Relaxed structures: Y2AgZn4Al3

In Y2AgZn4Al3, one Zn atom in 12 (site 2 of 3) was replaced by Mg, Co or Cd. All runs used one cell of 30 atoms, in which the atoms and the lattice relaxed.

Y2AgZn4Al3 (C222), relaxed in r2SCAN:
{"group": "C222", "cell": {"a": 5.863, "b": 5.883, "c": 10.769}, "sites": [["Ag", "2a", 0, 0, 0], ["Al", "2b", 0, 0.5, 0], ["Al", "4k", 0.25, 0.25, 0.3653], ["Y", "4k", 0.25, 0.25, 0.7449], ["Zn", "2c", 0, 0.5, 0.5], ["Zn", "2d", 0, 0, 0.5], ["Zn", "4k", 0.25, 0.25, 0.1416]]}

Y2AgZn4Al3 (C222), relaxed in PBEsol:
{"group": "C222", "cell": {"a": 5.808, "b": 5.828, "c": 10.738}, "sites": [["Ag", "2a", 0, 0, 0], ["Al", "2b", 0, 0.5, 0], ["Al", "4k", 0.25, 0.25, 0.3648], ["Y", "4k", 0.25, 0.25, 0.7452], ["Zn", "2c", 0, 0.5, 0.5], ["Zn", "2d", 0, 0, 0.5], ["Zn", "4k", 0.25, 0.25, 0.1421]]}

Y2AgZn4Al3 (C222), relaxed in r2SCAN+rVV10:
{"group": "C222", "cell": {"a": 5.842, "b": 5.862, "c": 10.735}, "sites": [["Ag", "2a", 0, 0, 0], ["Al", "2b", 0, 0.5, 0], ["Al", "4k", 0.25, 0.25, 0.3653], ["Y", "4k", 0.25, 0.25, 0.7452], ["Zn", "2c", 0, 0.5, 0.5], ["Zn", "2d", 0, 0, 0.5], ["Zn", "4k", 0.25, 0.25, 0.1416]]}

Mg substituting for Zn (site 2 of 3) in Y2AgZn4Al3 (C222), 1 in 12, relaxed in r2SCAN:
{"group": "C222", "cell": {"a": 5.885, "b": 17.733, "c": 10.845}, "sites": [["Ag", "2a", 0, 0, 0], ["Ag", "4g", 0, 0.3312, 0], ["Al", "2b", 0, 0.5, 0], ["Al", "4g", 0, 0.1682, 0], ["Al", "4k", 0.25, 0.25, 0.6334], ["Al", "8l", 0.2382, 0.4138, 0.3588], ["Mg", "2d", 0, 0, 0.5], ["Y", "4k", 0.25, 0.25, 0.2542], ["Y", "8l", 0.2465, 0.084, 0.7509], ["Zn", "2c", 0, 0.5, 0.5], ["Zn", "4h", 0, 0.1641, 0.5], ["Zn", "4h", 0, 0.3328, 0.5], ["Zn", "4k", 0.25, 0.25, 0.8565], ["Zn", "8l", 0.2485, 0.4161, 0.1374]]}

Mg substituting for Zn (site 2 of 3) in Y2AgZn4Al3 (C222), 1 in 12, relaxed in PBEsol:
{"group": "C222", "cell": {"a": 5.83, "b": 17.567, "c": 10.814}, "sites": [["Ag", "2a", 0, 0, 0], ["Ag", "4g", 0, 0.3313, 0], ["Al", "2b", 0, 0.5, 0], ["Al", "4g", 0, 0.1682, 0], ["Al", "4k", 0.25, 0.25, 0.6343], ["Al", "8l", 0.2378, 0.4137, 0.3583], ["Mg", "2d", 0, 0, 0.5], ["Y", "4k", 0.25, 0.25, 0.2536], ["Y", "8l", 0.2463, 0.0839, 0.7514], ["Zn", "2c", 0, 0.5, 0.5], ["Zn", "4h", 0, 0.1644, 0.5], ["Zn", "4h", 0, 0.3326, 0.5], ["Zn", "4k", 0.25, 0.25, 0.8563], ["Zn", "8l", 0.2487, 0.4161, 0.138]]}

Mg substituting for Zn (site 2 of 3) in Y2AgZn4Al3 (C222), 1 in 12, relaxed in r2SCAN+rVV10:
{"group": "C222", "cell": {"a": 5.864, "b": 17.666, "c": 10.815}, "sites": [["Ag", "2a", 0, 0, 0], ["Ag", "4g", 0, 0.3313, 0], ["Al", "2b", 0, 0.5, 0], ["Al", "4g", 0, 0.1682, 0], ["Al", "4k", 0.25, 0.25, 0.6336], ["Al", "8l", 0.2382, 0.4138, 0.3587], ["Mg", "2d", 0, 0, 0.5], ["Y", "4k", 0.25, 0.25, 0.2539], ["Y", "8l", 0.2465, 0.0839, 0.7511], ["Zn", "2c", 0, 0.5, 0.5], ["Zn", "4h", 0, 0.1642, 0.5], ["Zn", "4h", 0, 0.3327, 0.5], ["Zn", "4k", 0.25, 0.25, 0.8566], ["Zn", "8l", 0.2486, 0.4161, 0.1375]]}

Co substituting for Zn (site 2 of 3) in Y2AgZn4Al3 (C222), 1 in 12, relaxed in r2SCAN:
{"group": "C222", "cell": {"a": 5.837, "b": 17.547, "c": 10.759}, "sites": [["Ag", "2a", 0, 0, 0], ["Ag", "4g", 0, 0.3329, 0], ["Al", "2b", 0, 0.5, 0], ["Al", "4g", 0, 0.1674, 0], ["Al", "4k", 0.25, 0.25, 0.6282], ["Al", "8l", 0.2335, 0.0765, 0.3701], ["Co", "2d", 0, 0, 0.5], ["Y", "4k", 0.25, 0.25, 0.2595], ["Y", "8l", 0.246, 0.4151, 0.7435], ["Zn", "2c", 0, 0.5, 0.5], ["Zn", "4h", 0, 0.1621, 0.5], ["Zn", "4h", 0, 0.3381, 0.5], ["Zn", "4k", 0.25, 0.25, 0.8546], ["Zn", "8l", 0.2488, 0.084, 0.1436]]}

Co substituting for Zn (site 2 of 3) in Y2AgZn4Al3 (C222), 1 in 12, relaxed in PBEsol:
{"group": "C222", "cell": {"a": 5.778, "b": 17.376, "c": 10.745}, "sites": [["Ag", "2a", 0, 0, 0], ["Ag", "4g", 0, 0.3326, 0], ["Al", "2b", 0, 0.5, 0], ["Al", "4g", 0, 0.1677, 0], ["Al", "4k", 0.25, 0.25, 0.6281], ["Al", "8l", 0.2336, 0.0763, 0.3689], ["Co", "2d", 0, 0, 0.5], ["Y", "4k", 0.25, 0.25, 0.2595], ["Y", "8l", 0.2457, 0.415, 0.7438], ["Zn", "2c", 0, 0.5, 0.5], ["Zn", "4h", 0, 0.1615, 0.5], ["Zn", "4h", 0, 0.3386, 0.5], ["Zn", "4k", 0.25, 0.25, 0.8531], ["Zn", "8l", 0.2488, 0.0842, 0.1441]]}

Co substituting for Zn (site 2 of 3) in Y2AgZn4Al3 (C222), 1 in 12, relaxed in r2SCAN+rVV10:
{"group": "C222", "cell": {"a": 5.815, "b": 17.482, "c": 10.728}, "sites": [["Ag", "2a", 0, 0, 0], ["Ag", "4g", 0, 0.3328, 0], ["Al", "2b", 0, 0.5, 0], ["Al", "4g", 0, 0.1676, 0], ["Al", "4k", 0.25, 0.25, 0.6281], ["Al", "8l", 0.2338, 0.0765, 0.3698], ["Co", "2d", 0, 0, 0.5], ["Y", "4k", 0.25, 0.25, 0.2593], ["Y", "8l", 0.246, 0.4151, 0.7438], ["Zn", "2c", 0, 0.5, 0.5], ["Zn", "4h", 0, 0.1619, 0.5], ["Zn", "4h", 0, 0.3382, 0.5], ["Zn", "4k", 0.25, 0.25, 0.8543], ["Zn", "8l", 0.2488, 0.084, 0.1435]]}

Cd substituting for Zn (site 2 of 3) in Y2AgZn4Al3 (C222), 1 in 12, relaxed in r2SCAN:
{"group": "C222", "cell": {"a": 5.887, "b": 17.729, "c": 10.823}, "sites": [["Ag", "2a", 0, 0, 0], ["Ag", "4g", 0, 0.3326, 0], ["Al", "2b", 0, 0.5, 0], ["Al", "4g", 0, 0.1673, 0], ["Al", "4k", 0.25, 0.25, 0.6359], ["Al", "8l", 0.24, 0.4136, 0.3608], ["Cd", "2d", 0, 0, 0.5], ["Y", "4k", 0.25, 0.25, 0.2533], ["Y", "8l", 0.2477, 0.0836, 0.7493], ["Zn", "2c", 0, 0.5, 0.5], ["Zn", "4h", 0, 0.1674, 0.5], ["Zn", "4h", 0, 0.3318, 0.5], ["Zn", "4k", 0.25, 0.25, 0.8588], ["Zn", "8l", 0.2495, 0.4165, 0.139]]}

Cd substituting for Zn (site 2 of 3) in Y2AgZn4Al3 (C222), 1 in 12, relaxed in PBEsol:
{"group": "C222", "cell": {"a": 5.832, "b": 17.562, "c": 10.786}, "sites": [["Ag", "2a", 0, 0, 0], ["Ag", "4g", 0, 0.3327, 0], ["Al", "2b", 0, 0.5, 0], ["Al", "4g", 0, 0.1672, 0], ["Al", "4k", 0.25, 0.25, 0.6367], ["Al", "8l", 0.2399, 0.4136, 0.3605], ["Cd", "2d", 0, 0, 0.5], ["Y", "4k", 0.25, 0.25, 0.2528], ["Y", "8l", 0.2475, 0.0835, 0.7493], ["Zn", "2c", 0, 0.5, 0.5], ["Zn", "4h", 0, 0.1674, 0.5], ["Zn", "4h", 0, 0.3316, 0.5], ["Zn", "4k", 0.25, 0.25, 0.8585], ["Zn", "8l", 0.2497, 0.4165, 0.1396]]}

Cd substituting for Zn (site 2 of 3) in Y2AgZn4Al3 (C222), 1 in 12, relaxed in r2SCAN+rVV10:
{"group": "C222", "cell": {"a": 5.865, "b": 17.66, "c": 10.791}, "sites": [["Ag", "2a", 0, 0, 0], ["Ag", "4g", 0, 0.3326, 0], ["Al", "2b", 0, 0.5, 0], ["Al", "4g", 0, 0.1673, 0], ["Al", "4k", 0.25, 0.25, 0.636], ["Al", "8l", 0.24, 0.4136, 0.3608], ["Cd", "2d", 0, 0, 0.5], ["Y", "4k", 0.25, 0.25, 0.253], ["Y", "8l", 0.2477, 0.0836, 0.7494], ["Zn", "2c", 0, 0.5, 0.5], ["Zn", "4h", 0, 0.1674, 0.5], ["Zn", "4h", 0, 0.3318, 0.5], ["Zn", "4k", 0.25, 0.25, 0.8588], ["Zn", "8l", 0.2495, 0.4165, 0.1391]]}
